Crystal record: Mg8ZnCdO10 (P2/m)

This crystal was modelled from Mg4CdO5 (R-3m; itself made from MgO by substitution) by replacing 50% of the Cd by Zn in an ordered pattern.

Method
VASP relaxed the cell in PBE, with PBE PAW potentials (O, Mg, Zn, Cd), a 520 eV cutoff, Gaussian smearing of 0.02 eV. That geometry also served for the hybrid HSE06@PBE (GPAW). A copy was also relaxed with the machine-learned potential MACE-MPA-0.

Computing times, on virtual CPUs of a shared server
Method | k-points | One run
PBE (VASP) | 7×4×2 | not given
HSE06@PBE (GPAW) | 4×3×1 | 4.1 min on 4 CPUs
MACE-MPA-0 | n/a | under 1 s on 1 CPU
One run is the wall time to compute the 20-atom cell from scratch, at fixed geometry with those k-points, plus any analysis of its bands, orbitals and charges, which differs between methods.

Structure
data_Mg8ZnCdO10
_symmetry_space_group_name_H-M 'P2/m'
_symmetry_Int_Tables_number 10
_cell_length_a 5.284
_cell_length_b 3.045
_cell_length_c 12.647
_cell_angle_alpha 90
_cell_angle_beta 98.16
_cell_angle_gamma 90
loop_
_atom_site_label
_atom_site_fract_x
_atom_site_fract_y
_atom_site_fract_z
O1 0.5 0 0.5
O2 0 0.5 0.5
O3 0.5986 0.5 0.3047
O4 0.1028 0 0.3056
O5 0.1886 0.5 0.1093
O6 0.714 0 0.1171
Mg1 0.3006 0.5 0.4028
Mg2 0.1999 0 0.5977
Mg3 0.3996 0 0.2072
Mg4 0.0976 0.5 0.7923
Zn1 0 0 0
Cd1 0.5 0.5 0

Properties
Band gap (eV): PBE gives 2.70, HSE06@PBE gives 4.27
Formation energy (eV/atom): PBE gives −2.386, MACE-MPA-0 gives −2.500
Volume per atom (Å³): PBE gives 10.07, MACE-MPA-0 gives 10.11
Bulk modulus (GPa): MACE-MPA-0 gives 148

In PBE the gap is nearly direct in this ordered cell; the valence edge is mainly O p.

Stability
At 0 K, MACE-MPA-0 finds no imaginary vibration in a supercell of 80 atoms. Its PBE energy of mixing from Mg4CdO5 and Mg4ZnO5 in the R-3m structure is +11 meV/atom.